Relaxed structures: TiNi2In

In TiNi2In, every Ni atom was replaced by Pd, Ir or Pt. Each began in the structure of TiNi2In, and the atoms and the lattice relaxed within its symmetry.

TiNi2In (Fm-3m), relaxed in r2SCAN (VASP):
{"group": "Fm-3m", "cell": {"a": 6.072}, "sites": [["In", "4b", 0, 0, 0.5], ["Ni", "8c", 0.25, 0.25, 0.25], ["Ti", "4a", 0, 0, 0]]}

TiNi2In (Fm-3m), relaxed in PBEsol (VASP):
{"group": "Fm-3m", "cell": {"a": 6.036}, "sites": [["In", "4b", 0, 0, 0.5], ["Ni", "8c", 0.25, 0.25, 0.25], ["Ti", "4a", 0, 0, 0]]}

TiNi2In (Fm-3m), relaxed in GAM (VASP):
{"group": "Fm-3m", "cell": {"a": 6.156}, "sites": [["In", "4b", 0, 0, 0.5], ["Ni", "8c", 0.25, 0.25, 0.25], ["Ti", "4a", 0, 0, 0]]}

TiNi2In (Fm-3m), relaxed in LDA (Quantum ESPRESSO):
{"group": "Fm-3m", "cell": {"a": 5.968}, "sites": [["In", "4b", 0, 0, 0.5], ["Ni", "8c", 0.25, 0.25, 0.25], ["Ti", "4a", 0, 0, 0]]}

TiPd2In (Fm-3m), relaxed in GAM (VASP):
{"group": "Fm-3m", "cell": {"a": 6.506}, "sites": [["In", "4b", 0, 0, 0.5], ["Pd", "8c", 0.25, 0.25, 0.25], ["Ti", "4a", 0, 0, 0]]}

TiPd2In (Fm-3m), relaxed in LDA (Quantum ESPRESSO):
{"group": "Fm-3m", "cell": {"a": 6.297}, "sites": [["In", "4b", 0, 0, 0.5], ["Pd", "8c", 0.25, 0.25, 0.25], ["Ti", "4a", 0, 0, 0]]}

TiIr2In (Fm-3m), unstable to distortion according to a learned potential, relaxed in PBEsol (VASP):
{"group": "Fm-3m", "cell": {"a": 6.299}, "sites": [["In", "4b", 0, 0, 0.5], ["Ir", "8c", 0.25, 0.25, 0.25], ["Ti", "4a", 0, 0, 0]]}

TiIr2In (Fm-3m), unstable to distortion according to a learned potential, relaxed in GAM (VASP):
{"group": "Fm-3m", "cell": {"a": 6.368}, "sites": [["In", "4b", 0, 0, 0.5], ["Ir", "8c", 0.25, 0.25, 0.25], ["Ti", "4a", 0, 0, 0]]}

TiIr2In (Fm-3m), unstable to distortion according to a learned potential, relaxed in LDA (Quantum ESPRESSO):
{"group": "Fm-3m", "cell": {"a": 6.245}, "sites": [["In", "4b", 0, 0, 0.5], ["Ir", "8c", 0.25, 0.25, 0.25], ["Ti", "4a", 0, 0, 0]]}

TiPt2In (Fm-3m), unstable to distortion according to a learned potential, relaxed in PBEsol (VASP):
{"group": "Fm-3m", "cell": {"a": 6.4}, "sites": [["In", "4b", 0, 0, 0.5], ["Pt", "8c", 0.25, 0.25, 0.25], ["Ti", "4a", 0, 0, 0]]}

TiPt2In (Fm-3m), unstable to distortion according to a learned potential, relaxed in GAM (VASP):
{"group": "Fm-3m", "cell": {"a": 6.505}, "sites": [["In", "4b", 0, 0, 0.5], ["Pt", "8c", 0.25, 0.25, 0.25], ["Ti", "4a", 0, 0, 0]]}

TiPt2In (Fm-3m), unstable to distortion according to a learned potential, relaxed in LDA (Quantum ESPRESSO):
{"group": "Fm-3m", "cell": {"a": 6.343}, "sites": [["In", "4b", 0, 0, 0.5], ["Pt", "8c", 0.25, 0.25, 0.25], ["Ti", "4a", 0, 0, 0]]}

TiPt2In (Fm-3m), held on the lattice of TiNi2In, relaxed in r2SCAN (VASP):
{"group": "Fm-3m", "cell": {"a": 6.072}, "sites": [["In", "4b", 0, 0, 0.5], ["Pt", "8c", 0.25, 0.25, 0.25], ["Ti", "4a", 0, 0, 0]]}

TiPt2In (Fm-3m), held on the lattice of TiNi2In, relaxed in PBEsol (VASP):
{"group": "Fm-3m", "cell": {"a": 6.036}, "sites": [["In", "4b", 0, 0, 0.5], ["Pt", "8c", 0.25, 0.25, 0.25], ["Ti", "4a", 0, 0, 0]]}

TiPt2In (Fm-3m), held on the lattice of TiNi2In, relaxed in GAM (VASP):
{"group": "Fm-3m", "cell": {"a": 6.156}, "sites": [["In", "4b", 0, 0, 0.5], ["Pt", "8c", 0.25, 0.25, 0.25], ["Ti", "4a", 0, 0, 0]]}

TiPt2In (Fm-3m), held on the lattice of TiNi2In, relaxed in LDA (Quantum ESPRESSO):
{"group": "Fm-3m", "cell": {"a": 5.968}, "sites": [["In", "4b", 0, 0, 0.5], ["Pt", "8c", 0.25, 0.25, 0.25], ["Ti", "4a", 0, 0, 0]]}
